Relaxed structures: MgHgSe2

One point defect at a time was put into MgHgSe2: Mg vacancy; Hg-on-Mg antisite. The perfect cell has 32 atoms. Its lattice was held, and the atoms relaxed.

A neutral Mg vacancy in MgHgSe2 (I-42d), 32-atom cell, relaxed in r2SCAN:
{"group": "I-4", "cell": {"a": 8.546, "c": 24.38}, "sites": [["Hg", "4e", 0, 0, 0.249], ["Hg", "4f", 0, 0.5, 0.0066], ["Hg", "8g", 0.2392, 0.2514, 0.3787], ["Mg", "2a", 0, 0, 0], ["Mg", "2c", 0, 0.5, 0.25], ["Mg", "2d", 0, 0.5, 0.75], ["Mg", "8g", 0.2457, 0.2463, 0.6226], ["Se", "8g", 0.0048, 0.2562, 0.6872], ["Se", "8g", 0.0057, 0.7537, 0.9383], ["Se", "8g", 0.0062, 0.772, 0.4424], ["Se", "8g", 0.0085, 0.2581, 0.1859]]}

A neutral Mg vacancy in MgHgSe2 (I-42d), 32-atom cell, relaxed in PBEsol:
{"group": "I-4", "cell": {"a": 8.493, "c": 24.328}, "sites": [["Hg", "4e", 0, 0, 0.2483], ["Hg", "4f", 0, 0.5, 0.0066], ["Hg", "8g", 0.2374, 0.2507, 0.3788], ["Mg", "2a", 0, 0, 0], ["Mg", "2c", 0, 0.5, 0.25], ["Mg", "2d", 0, 0.5, 0.75], ["Mg", "8g", 0.2432, 0.7548, 0.3784], ["Se", "8g", 0.0034, 0.7755, 0.4446], ["Se", "8g", 0.0036, 0.2537, 0.6872], ["Se", "8g", 0.0039, 0.7518, 0.9382], ["Se", "8g", 0.007, 0.2573, 0.1852]]}

A neutral Hg-on-Mg antisite in MgHgSe2 (I-42d), 32-atom cell, relaxed in r2SCAN:
{"group": "I-4", "cell": {"a": 8.546, "c": 24.38}, "sites": [["Hg", "2b", 0, 0, 0.5], ["Hg", "4e", 0, 0, 0.2518], ["Hg", "4f", 0, 0.5, 0.5007], ["Hg", "8g", 0.2458, 0.7529, 0.126], ["Mg", "2a", 0, 0, 0], ["Mg", "2c", 0, 0.5, 0.25], ["Mg", "2d", 0, 0.5, 0.75], ["Mg", "8g", 0.2481, 0.7491, 0.8745], ["Se", "8g", 0.006, 0.2592, 0.6871], ["Se", "8g", 0.0062, 0.75, 0.4351], ["Se", "8g", 0.008, 0.758, 0.9376], ["Se", "8g", 0.0103, 0.256, 0.1886]]}

A neutral Hg-on-Mg antisite in MgHgSe2 (I-42d), 32-atom cell, relaxed in PBEsol:
{"group": "I-4", "cell": {"a": 8.493, "c": 24.328}, "sites": [["Hg", "2b", 0, 0, 0.5], ["Hg", "4e", 0, 0, 0.2514], ["Hg", "4f", 0, 0.5, 0.5005], ["Hg", "8g", 0.2459, 0.7526, 0.1259], ["Mg", "2a", 0, 0, 0], ["Mg", "2c", 0, 0.5, 0.25], ["Mg", "2d", 0, 0.5, 0.75], ["Mg", "8g", 0.2483, 0.7485, 0.8748], ["Se", "8g", 0.0043, 0.2573, 0.6872], ["Se", "8g", 0.0045, 0.75, 0.4356], ["Se", "8g", 0.0062, 0.7563, 0.9376], ["Se", "8g", 0.0091, 0.2548, 0.1884]]}
